Relaxed structures: Mn2FeAs

In Mn2FeAs, a fraction x of the Fe atoms was replaced by Ni. Every composition used one cell of 16 atoms with 4 of these sites, and the atoms and the lattice relaxed.

Mn2NiAs (F-43m), spin-polarized, relaxed in PBEsol (VASP):
{"group": "F-43m", "cell": {"a": 5.71}, "sites": [["As", "4d", 0.25, 0.25, 0.75], ["Mn", "4a", 0, 0, 0], ["Mn", "4c", 0.25, 0.25, 0.25], ["Ni", "4b", 0, 0, 0.5]]}
